Relaxed structures from a DFT study of 2H-WS2 (P63/mmc) with Cl on 1% of the S sites (3.7×10²⁰ cm⁻³); bulk layered crystal, periodic array of neutral dopants, at the undoped r2SCAN+rVV10 lattice

They can include metastable forms, forms that only their symmetry keeps from distorting, and reference structures, such as a clean host or a free molecule. Many lattices were held, and may come from another functional.

A doped cell (1 Cl, 99 S and 50 W atoms), relaxed in r2SCAN+rVV10 on the undoped crystal's lattice:
150
Lattice="0 0 12.4942 7.9262 13.7286 0 -7.9262 13.7286 0" pbc="T T T"
S 0 3.661 1.557
S -1.585 6.406 1.557
S 1.585 6.406 1.557
S -3.17 9.152 1.556
S 0 9.153 1.557
S 3.17 9.152 1.556
S -4.755 11.899 1.555
S -1.585 11.899 1.557
S 1.585 11.899 1.557
S 4.755 11.899 1.555
S -6.341 14.645 1.556
S -3.17 14.644 1.557
S 0 14.644 1.557
S 3.17 14.644 1.557
S 6.341 14.645 1.556
S -4.756 17.389 1.557
S -1.585 17.389 1.557
S 1.585 17.389 1.557
S 4.756 17.389 1.557
S -3.171 20.135 1.556
S 0 20.134 1.555
S 3.171 20.135 1.556
S -1.586 22.881 1.553
S 1.586 22.881 1.553
S 0 25.627 1.553
W 0 1.831 3.123
W -1.585 4.576 3.124
W 1.585 4.576 3.124
W -3.17 7.322 3.123
W 0 7.322 3.124
W 3.17 7.322 3.123
W -4.756 10.068 3.121
W -1.585 10.068 3.124
W 1.585 10.068 3.124
W 4.756 10.068 3.121
W -6.341 12.813 3.121
W -3.17 12.814 3.123
W 0 12.814 3.124
W 3.17 12.814 3.123
W 6.341 12.813 3.121
W -4.755 15.559 3.124
W -1.585 15.559 3.124
W 1.585 15.559 3.124
W 4.755 15.559 3.124
W -3.17 18.304 3.124
W 0 18.304 3.123
W 3.17 18.304 3.124
W -1.584 21.051 3.121
W 1.584 21.051 3.121
W 0 23.796 3.119
S 0 3.661 4.69
S -1.585 6.407 4.69
S 1.585 6.407 4.69
S -3.171 9.153 4.689
S 0 9.153 4.69
S 3.171 9.153 4.689
S -4.756 11.898 4.689
S -1.585 11.898 4.69
S 1.585 11.898 4.69
S 4.756 11.898 4.689
S -6.341 14.643 4.689
S -3.17 14.644 4.69
S 0 14.644 4.692
S 3.17 14.644 4.69
S 6.341 14.643 4.689
S -4.756 17.389 4.69
S -1.585 17.389 4.69
S 1.585 17.389 4.69
S 4.756 17.389 4.69
S -3.17 20.136 4.689
S 0 20.136 4.689
S 3.17 20.136 4.689
S -1.585 22.881 4.687
S 1.585 22.881 4.687
S 0 25.626 4.687
Cl 0 23.796 7.695
S 0 1.836 7.803
S -1.585 4.576 7.805
S 1.585 4.576 7.805
S -3.166 7.319 7.803
S 0 7.321 7.805
S 3.166 7.319 7.803
S -4.745 10.065 7.797
S -1.582 10.069 7.806
S 1.582 10.069 7.806
S 4.745 10.065 7.797
S -6.338 12.824 7.797
S -3.176 12.81 7.81
S 0 12.814 7.807
S 3.176 12.81 7.81
S 6.338 12.824 7.797
S -4.753 15.561 7.806
S -1.584 15.559 7.807
S 1.584 15.559 7.807
S 4.753 15.561 7.806
S -3.171 18.301 7.806
S 0 18.311 7.81
S 3.171 18.301 7.806
S -1.593 21.043 7.797
S 1.593 21.043 7.797
W 0 3.663 9.372
W -1.583 6.405 9.372
W 1.583 6.405 9.372
W 0 9.15 9.373
W -3.169 9.152 9.369
W 3.169 9.152 9.369
W -4.771 11.889 9.371
W -1.585 11.897 9.374
W 1.585 11.897 9.374
W 4.771 11.889 9.371
W -6.341 14.646 9.369
W -3.171 14.644 9.374
W 0 14.644 9.375
W 3.171 14.644 9.374
W 6.341 14.646 9.369
W -4.758 17.391 9.373
W -1.586 17.39 9.374
W 1.586 17.39 9.374
W 4.758 17.391 9.373
W -3.172 20.134 9.369
W 3.172 20.134 9.369
W 0 20.153 9.371
W -1.614 22.864 9.37
W 1.614 22.864 9.37
W 0 25.66 9.37
S 0 1.832 10.938
S -1.584 4.577 10.941
S 1.584 4.577 10.941
S -3.169 7.321 10.938
S 0 7.321 10.941
S 3.169 7.321 10.938
S -4.757 10.056 10.942
S -1.586 10.066 10.94
S 1.586 10.066 10.94
S 4.757 10.056 10.942
S -6.352 12.818 10.942
S -3.179 12.809 10.936
S 0 12.813 10.942
S 3.179 12.809 10.936
S 6.352 12.818 10.942
S -4.758 15.559 10.94
S -1.586 15.559 10.942
S 1.586 15.559 10.942
S 4.758 15.559 10.94
S -3.172 18.306 10.94
S 0 18.314 10.936
S 3.172 18.306 10.94
S -1.595 21.058 10.942
S 1.595 21.058 10.942
S 0 23.796 10.893
